Relaxed structures: HfO2

Shear strain was applied to HfO2 between [100] and [010]. The strain is the decrease of the right angle between them, in hundredths of a radian. Only the atoms relaxed in the strained cells.

HfO2 (P21/c), +1.5% shear strain between [100] and [010], relaxed in r2SCAN:
{"group": "P-1", "cell": {"a": 5.114, "b": 5.182, "c": 5.295, "alpha": 89.86, "beta": 80.53, "gamma": 89.14}, "sites": [["Hf", "2i", 0.2229, 0.0423, 0.7088], ["Hf", "2i", 0.2247, 0.4587, 0.2076], ["O", "2i", 0.0505, 0.7576, 0.9779], ["O", "2i", 0.0535, 0.7423, 0.479], ["O", "2i", 0.4297, 0.1663, 0.3447], ["O", "2i", 0.4303, 0.3337, 0.8435]]}

HfO2 (P21/c), +1.5% shear strain between [100] and [010], relaxed in PBEsol:
{"group": "P-1", "cell": {"a": 5.096, "b": 5.177, "c": 5.271, "alpha": 89.86, "beta": 80.38, "gamma": 89.14}, "sites": [["Hf", "2i", 0.222, 0.0434, 0.7087], ["Hf", "2i", 0.2238, 0.4576, 0.2075], ["O", "2i", 0.0514, 0.7581, 0.9792], ["O", "2i", 0.0543, 0.7417, 0.4806], ["O", "2i", 0.4285, 0.1625, 0.3415], ["O", "2i", 0.4291, 0.3372, 0.8403]]}

HfO2 (P21/c), +3% shear strain between [100] and [010], relaxed in r2SCAN:
{"group": "P-1", "cell": {"a": 5.115, "b": 5.182, "c": 5.295, "alpha": 89.72, "beta": 80.53, "gamma": 88.28}, "sites": [["Hf", "2i", 0.2221, 0.0427, 0.7094], ["Hf", "2i", 0.2256, 0.4593, 0.2068], ["O", "2i", 0.0489, 0.7575, 0.9771], ["O", "2i", 0.055, 0.7422, 0.4794], ["O", "2i", 0.4296, 0.1666, 0.3457], ["O", "2i", 0.4307, 0.3333, 0.8432]]}

HfO2 (P21/c), +3% shear strain between [100] and [010], relaxed in PBEsol:
{"group": "P-1", "cell": {"a": 5.096, "b": 5.178, "c": 5.271, "alpha": 89.71, "beta": 80.38, "gamma": 88.28}, "sites": [["Hf", "2i", 0.2211, 0.0438, 0.7092], ["Hf", "2i", 0.2247, 0.4582, 0.2069], ["O", "2i", 0.0498, 0.758, 0.9784], ["O", "2i", 0.0557, 0.7415, 0.4812], ["O", "2i", 0.4281, 0.1623, 0.3422], ["O", "2i", 0.4293, 0.3372, 0.8397]]}

HfO2 (P21/c), +4.5% shear strain between [100] and [010], relaxed in r2SCAN:
{"group": "P-1", "cell": {"a": 5.115, "b": 5.183, "c": 5.295, "alpha": 89.57, "beta": 80.53, "gamma": 87.42}, "sites": [["Hf", "2i", 0.2212, 0.0429, 0.7099], ["Hf", "2i", 0.2266, 0.46, 0.206], ["O", "2i", 0.0471, 0.7574, 0.9762], ["O", "2i", 0.0564, 0.7422, 0.4796], ["O", "2i", 0.4295, 0.1672, 0.3471], ["O", "2i", 0.4314, 0.3326, 0.8432]]}

HfO2 (P21/c), +4.5% shear strain between [100] and [010], relaxed in PBEsol:
{"group": "P-1", "cell": {"a": 5.097, "b": 5.178, "c": 5.271, "alpha": 89.57, "beta": 80.38, "gamma": 87.42}, "sites": [["Hf", "2i", 0.2203, 0.0441, 0.7097], ["Hf", "2i", 0.2257, 0.459, 0.2061], ["O", "2i", 0.0481, 0.7578, 0.9773], ["O", "2i", 0.0571, 0.7415, 0.4815], ["O", "2i", 0.4282, 0.1632, 0.3438], ["O", "2i", 0.4301, 0.3363, 0.8399]]}
